Relaxed structures: Au2AgSn

Films of Au2AgSn with (11-20) faces were cut to different thicknesses. Each has the bulk's composition, and bare surfaces. The in-plane lattice was held at the bulk's, and all atoms relaxed.

The (11-20) surface of Au2AgSn (P-6m2), 4.2 Å film, relaxed in PBEsol (VASP):
8
Lattice="5.4956 0 0 0 7.2995 0 0 0 15.1069" pbc="T T F"
Au 1.376 3.676 6.438
Au 4.12 3.676 6.438
Sn 0 1.278 6.626
Ag 2.748 5.969 6.763
Ag 2.748 2.319 8.344
Sn 0 4.927 8.481
Au 1.376 0.026 8.669
Au 4.12 0.026 8.669

The (11-20) surface of Au2AgSn (P-6m2), 6.3 Å film, relaxed in PBEsol (VASP):
12
Lattice="5.4956 0 0 0 7.2995 0 0 0 17.2138" pbc="T T F"
Sn 0 1.169 6.391
Au 1.365 3.559 6.438
Au 4.13 3.559 6.438
Ag 2.748 5.804 7.061
Au 1.388 0.307 8.607
Au 4.107 0.307 8.607
Ag 2.748 2.678 8.607
Sn 0 5.023 8.607
Ag 2.748 5.804 10.152
Sn 0 1.169 10.823
Au 1.365 3.559 10.776
Au 4.13 3.559 10.776

The (11-20) surface of Au2AgSn (P-6m2), 8.4 Å film, relaxed in PBEsol (VASP):
16
Lattice="5.4956 0 0 0 7.2995 0 0 0 19.3207" pbc="T T F"
Sn 0 1.826 5.985
Ag 2.748 5.474 6.666
Au 1.397 0.341 7.844
Au 4.098 0.341 7.844
Au 1.398 3.309 7.845
Au 4.098 3.309 7.845
Sn 0 5.475 9.023
Ag 2.748 5.475 9.408
Ag 2.748 1.825 9.912
Sn 0 1.825 10.297
Au 1.397 3.991 11.477
Au 4.098 3.991 11.477
Au 1.398 6.958 11.475
Au 4.098 6.958 11.475
Ag 2.748 1.824 12.655
Sn 0 5.475 13.335
